Relaxed structures: TiMn2B6

One point defect at a time was put into TiMn2B6: B vacancy; Mn vacancy; H interstitial. The perfect cell has 36 atoms. Its lattice was held, and the atoms relaxed.

A neutral B vacancy in TiMn2B6 (R-3m), 36-atom cell, spin-polarized, relaxed in PBE:
35
Lattice="-3.0685 -5.1863 -2.9943 3.0685 -5.1863 2.9943 -3.0685 0 5.9886" pbc="T T T"
B -1.536 -6.065 -1.496
B -1.54 -4.316 -1.483
B -1.549 -6.887 0.016
Mn -3.029 -5.188 -0.01
Ti -0.009 -5.178 0.007
B -1.534 -3.45 -0.013
B -1.528 -1.744 0.002
B -1.534 -9.51 1.507
Mn -0.021 -7.779 1.499
B 1.518 -6.058 1.503
B -1.553 -5.98 1.525
B -4.557 -4.335 1.489
B 1.488 -4.308 1.504
Ti -3.059 -2.603 1.494
Mn -0.04 -2.584 1.494
B -1.533 -0.858 1.51
B -1.516 -3.517 2.947
B -1.517 -8.651 2.992
B -1.525 -6.884 2.982
Mn -3.071 -5.186 3.017
Mn 0.003 -5.205 3.005
B -4.586 -3.459 3.003
B 1.524 -3.441 2.986
B -1.519 -1.757 2.977
Mn -3.049 -7.789 4.489
B -1.534 -6.052 4.494
B -1.544 -4.327 4.458
Mn -3.048 -2.595 4.492
Ti 0 -2.592 4.49
B -1.524 -0.865 4.473
B -1.534 -6.921 5.999
Mn -0.02 -5.18 5.996
B -1.551 -3.452 5.994
B -1.534 -1.736 5.995
Ti 0 -5.182 8.976

A neutral Mn vacancy in TiMn2B6 (R-3m), 36-atom cell, spin-polarized, relaxed in PBE:
{"group": "R3m", "cell": {"a": 10.373, "c": 9.205}, "sites": [["B", "18c", 0.0005, 0.1654, 0.4953], ["B", "18c", 0.0009, 0.1677, 0.8345], ["B", "18c", 0.0012, 0.3339, 0.8328], ["B", "18c", 0.1663, 0.0006, 0.1705], ["Mn", "3a", 0, 0, 0.6664], ["Mn", "9b", 0.1668, 0.3336, 0.6663], ["Mn", "9b", 0.1689, 0.3378, 0.0018], ["Ti", "3a", 0, 0, 0.0015], ["Ti", "9b", 0.1673, 0.3345, 0.3325]]}

A neutral H interstitial in TiMn2B6 (R-3m), 36-atom cell, spin-polarized, relaxed in PBE:
37
Lattice="-3.0685 -5.1863 -2.9943 3.0685 -5.1863 2.9943 -3.0685 0 5.9886" pbc="T T T"
B -1.531 -6.058 -1.485
B -1.533 -4.315 -1.487
B -1.491 -8.637 0.009
B -1.514 -6.911 0.007
Mn -3.054 -5.186 0.012
Ti 0 -5.187 0.015
B -1.539 -3.457 0.001
B -1.534 -1.74 -0.002
Ti -0.003 -0.004 0.013
B -1.513 -9.518 1.53
Ti -3.068 -7.776 1.52
Mn -0.014 -7.784 1.508
B 1.539 -6.065 1.507
B -4.603 -6.045 1.504
B -1.53 -6.05 1.521
B -4.603 -4.327 1.505
B -1.571 -4.338 1.504
Ti -3.067 -2.595 1.508
Mn -0.025 -2.548 1.455
B -1.534 -0.862 1.519
H 0 -3.537 2.874
B -1.535 -8.655 3.011
B -4.602 -6.919 3.013
B -1.535 -6.911 3.008
Mn 0.026 -5.26 3.021
Mn -3.083 -5.193 3.01
B -4.603 -3.456 3.014
B -1.578 -3.468 3.014
B -1.556 -1.71 3.01
Mn -3.053 -7.777 4.502
B -1.537 -6.051 4.5
B -1.554 -4.332 4.506
Mn -3.054 -2.596 4.502
B -1.535 -6.924 6.009
Mn -0.015 -5.191 6.003
B -1.539 -3.452 6.01
B -1.498 -4.323 7.484
